Crystal record: RbMoTeO6 (P312)

The starting structure is a calculated one from the Alexandria database (agm005068893).

VASP relaxed the cell in r2SCAN, with PBE PAW potentials (O, Rb_sv, Mo_sv, Te), a 520 eV cutoff, Gaussian smearing of 0.1 eV. A copy was also relaxed with PBEsol (VASP) and the machine-learned potential PET-MAD-S 1.6.

Computing times, on virtual CPUs of a shared Intel Xeon server
Method | k-points | One run
r2SCAN (VASP) | 7×7×5 | not given
r2SCAN (GPAW) | 7×7×5 | 2.3 min on 8 CPUs
PBEsol (VASP) | 7×7×5 | not given
TM (VASP) | 7×7×5 | not given
PET-MAD-S 1.6 | n/a | under 1 s on 1 CPU
PBEsol+DMFT (w2dynamics) | 8×8×6 | not given
One run is the wall time to compute the 9-atom cell from scratch, at fixed geometry with those k-points, plus any analysis of its bands, orbitals and charges, which differs between methods. DMFT's k-points and times are for primitive cells, which can have fewer atoms, and one run covers its bands and all the iterations of its loop.

The density of states is a broadened average over interpolated bands, and can be 20% or more from the value at the Fermi level itself.

Property | r2SCAN | PBEsol | PET-MAD-S 1.6
Formation energy (eV/atom) | −1.725 | −1.672 | n/a
Volume per atom (Å³) | 16.87 | 16.89 | 17.08
Bulk modulus (GPa) | n/a | 48 | 51
Density of states at E_F (states/eV per atom) | 0.21 | 0.19 | n/a

It has no band gap in r2SCAN, and the states at the Fermi level are mainly Mo d and O p. The hybrid HSE06 in the program VASP has no result, as it failed a test of convergence. Dynamical mean-field theory (PBEsol+DMFT in w2dynamics; U = 3.7 eV and J = 0.53 eV on Mo d; a static U of 8 eV on O p and 2 eV on Te p) describes the paramagnet at 600 K. Such results depend on U and J, and some true Mott insulators stay metals. The paramagnet is a metal whose quasiparticles are damped, so its mass enhancement is rough. It has a mass enhancement of 1.6 and no large unscreened d moment.

At 0 K, PBEsol finds no imaginary vibration at the zone centre, though PET-MAD-S 1.6 finds it unstable, with imaginary vibration in a supercell of 72 atoms (down to 325i cm⁻¹).

{"space_group": "P312 (No. 149)", "abc_angstrom": [5.331, 5.331, 6.168], "angles": [90, 90, 120], "sites": [["O", "6l", 0.0031, 0.5907, 0.3183], ["Rb", "1a", 0, 0, 0], ["Mo", "1d", 0.3333, 0.6667, 0.5], ["Te", "1f", 0.6667, 0.3333, 0.5]]}